Sr2Hf2ZrO8 (C2/m)

Sr2Hf2ZrO8 was built from Ba2Hf3O8 (C2/m) by replacing 33.3% of the Hf by Zr in an ordered pattern, then replacing Ba by Sr.

r2SCAN: meta-GGA DFT (VASP), gave the structure
G0W0@r2SCAN: many-body GW (VASP), at the r2SCAN geometry
PBEsol: plane-wave DFT (VASP), relaxed for itself

Computing times, on virtual CPUs of a shared AMD EPYC server
Method | k-points | One run
r2SCAN (VASP) | 5×5×5 | 4.2 min on 4 CPUs
PBEsol (VASP) | 5×5×5 | 3.1 min on 2 CPUs
TASK (VASP) | 5×5×5 | 5.5 min on 2 CPUs
HSE06 (VASP) | 3×3×3 | 14 min on 16 CPUs
G0W0@r2SCAN (VASP) | 2×2×2 | 7.2 min on 16 CPUs
evGW0@PBEsol (VASP) | 2×2×2 | 19 min on 16 CPUs
One run is the wall time to compute the 13-atom cell from scratch, at fixed geometry with those k-points, plus any analysis of its bands, orbitals and charges, which differs between methods.

The G0W0@r2SCAN gap is rough, as its basis and k-mesh aren't fully converged.

Property | r2SCAN | G0W0@r2SCAN | PBEsol
Band gap (eV) | 4.61 | 6.23 | 4.01
Formation energy (eV/atom) | −3.683 | n/a | −3.456
Volume per atom (Å³) | 15.21 | n/a | 14.99
Harmonic-mean electron mass (m_e) | 1.188 | n/a | 1.135
Harmonic-mean hole mass (m_e) | 2.47 | n/a | 2.39

In r2SCAN the gap is indirect; the valence edge is mainly O p; the conduction edge is mainly Zr d and Hf d. The self-consistent evGW0@PBEsol in the program VASP gives a band gap of 6.48 eV.

At 0 K, the machine-learned potential MACE-MPA-0 finds no imaginary vibration at the zone centre.

The crystal is monoclinic (C2/m). Its primitive cell in extended XYZ format, in Å:
13
Lattice="5.934 -3.2459 -0.0829 5.934 3.2459 -0.0829 -1.873 0 5.158" pbc="T T T"
O 0.37 0 2.094
O 9.625 0 2.898
O 3.7 0 2.754
O 6.295 0 2.238
O 5.49 -1.828 4.478
O 4.505 1.828 0.514
O 4.505 -1.828 0.514
O 5.49 1.828 4.478
Sr 1.751 0 4.283
Sr 8.244 0 0.71
Zr 0 0 0
Hf 4.997 -1.54 2.496
Hf 4.997 1.54 2.496

Sr has 6 O at 2.46 to 2.63 Å; Hf has 6 O at 2.03 to 2.20 Å; Zr has 6 O at 2.10 to 2.13 Å.